Relaxed structures: Cu5Si

Films of Cu5Si with (10-10) faces were cut to different thicknesses. Each has the bulk's composition, and bare surfaces. The in-plane lattice was held at the bulk's, and all atoms relaxed.

The (10-10) surface of Cu5Si (P-62m), 3.8 Å film, relaxed in r2SCAN:
6
Lattice="4.4039 0 0 0 4.1132 0 0 0 15.5326" pbc="T T F"
Cu 4.362 0 6.577
Cu 2.965 2.057 6.575
Si 2.179 0 7.766
Cu 0.782 2.057 7.766
Cu 4.362 0 8.956
Cu 2.965 2.057 8.958

The (10-10) surface of Cu5Si (P-62m), 3.8 Å film, relaxed in PBEsol:
6
Lattice="4.3944 0 0 0 4.0956 0 0 0 15.5326" pbc="T T F"
Cu 4.358 0 6.573
Cu 2.955 2.048 6.574
Si 2.176 0 7.766
Cu 0.775 2.048 7.766
Cu 4.358 0 8.959
Cu 2.955 2.048 8.959

The (10-10) surface of Cu5Si (P-62m), 7.6 Å film, relaxed in r2SCAN:
12
Lattice="4.4039 0 0 0 4.1132 0 0 0 19.3315" pbc="T T F"
Cu 2.976 2.057 6.577
Cu 4.379 0 6.652
Si 2.208 0 7.615
Cu 0.773 2.057 7.74
Cu 2.911 2.057 9.017
Cu 4.368 0 9.146
Cu 2.166 0 10.186
Cu 0.709 2.057 10.314
Cu 2.975 2.057 11.592
Si 0.006 0 11.717
Cu 2.177 0 12.679
Cu 0.774 2.057 12.755

The (10-10) surface of Cu5Si (P-62m), 7.6 Å film, relaxed in PBEsol:
12
Lattice="4.3944 0 0 0 4.0956 0 0 0 19.3315" pbc="T T F"
Cu 4.372 0 6.646
Cu 2.969 2.048 6.586
Si 2.203 0 7.631
Cu 0.768 2.048 7.744
Cu 2.906 2.048 9.027
Cu 4.36 0 9.139
Cu 2.163 0 10.192
Cu 0.709 2.048 10.304
Cu 2.965 2.048 11.588
Si 0.006 0 11.7
Cu 2.174 0 12.686
Cu 0.772 2.048 12.746

The (10-10) surface of Cu5Si (P-62m), 11.4 Å film, relaxed in r2SCAN:
18
Lattice="4.4039 0 0 0 4.1132 0 0 0 23.1304" pbc="T T F"
Cu 4.373 0 6.623
Cu 2.982 2.057 6.572
Si 2.205 0 7.611
Cu 0.783 2.057 7.727
Cu 2.911 2.057 9.014
Cu 4.388 0 9.082
Cu 2.185 0 10.26
Cu 0.715 2.057 10.321
Si 0 0 11.565
Cu 2.957 2.057 11.565
Cu 0.715 2.057 12.809
Cu 2.185 0 12.871
Cu 4.388 0 14.048
Cu 2.911 2.057 14.116
Cu 0.783 2.057 15.403
Si 2.205 0 15.52
Cu 4.373 0 16.507
Cu 2.982 2.057 16.559

The (10-10) surface of Cu5Si (P-62m), 11.4 Å film, relaxed in PBEsol:
18
Lattice="4.3944 0 0 0 4.0956 0 0 0 23.1304" pbc="T T F"
Cu 4.368 0 6.624
Cu 2.975 2.048 6.586
Si 2.2 0 7.631
Cu 0.778 2.048 7.738
Cu 2.909 2.048 9.029
Cu 4.377 0 9.084
Cu 2.178 0 10.266
Cu 0.717 2.048 10.321
Si 4.387 0 11.565
Cu 2.949 2.048 11.565
Cu 0.717 2.048 12.809
Cu 2.178 0 12.864
Cu 4.377 0 14.046
Cu 2.909 2.048 14.102
Cu 0.778 2.048 15.393
Si 2.2 0 15.499
Cu 4.368 0 16.506
Cu 2.975 2.048 16.545

The (10-10) surface of Cu5Si (P-62m), 15.2 Å film, relaxed in r2SCAN:
24
Lattice="4.4039 0 0 0 4.1132 0 0 0 26.9293" pbc="T T F"
Cu 4.366 0 6.635
Cu 2.977 2.057 6.575
Si 2.194 0 7.601
Cu 0.785 2.057 7.739
Cu 2.932 2.057 9.012
Cu 0 0 9.088
Cu 2.198 0 10.246
Cu 0.722 2.057 10.331
Si 4.395 0 11.575
Cu 2.958 2.057 11.558
Cu 2.185 0 12.813
Cu 0.712 2.057 12.818
Cu 4.387 0 14.117
Cu 2.914 2.057 14.111
Si 2.193 0 15.354
Cu 0.756 2.057 15.371
Cu 2.924 2.057 16.599
Cu 4.4 0 16.684
Cu 2.202 0 17.842
Cu 0.73 2.057 17.918
Cu 2.987 2.057 19.191
Si 4.396 0 19.328
Cu 2.164 0 20.294
Cu 0.775 2.057 20.354

The (10-10) surface of Cu5Si (P-62m), 15.2 Å film, relaxed in PBEsol:
24
Lattice="4.3944 0 0 0 4.0956 0 0 0 26.9293" pbc="T T F"
Cu 4.365 0 6.635
Cu 2.972 2.048 6.592
Si 2.196 0 7.626
Cu 0.781 2.048 7.751
Cu 2.927 2.048 9.03
Cu 4.392 0 9.09
Cu 2.191 0 10.255
Cu 0.721 2.048 10.333
Si 4.381 0 11.577
Cu 2.946 2.048 11.565
Cu 2.176 0 12.815
Cu 0.712 2.048 12.822
Cu 4.373 0 14.114
Cu 2.909 2.048 14.108
Si 2.184 0 15.352
Cu 0.749 2.048 15.365
Cu 2.919 2.048 16.596
Cu 4.388 0 16.674
Cu 2.195 0 17.839
Cu 0.73 2.048 17.9
Cu 2.978 2.048 19.179
Si 4.393 0 19.304
Cu 2.168 0 20.295
Cu 0.775 2.048 20.338
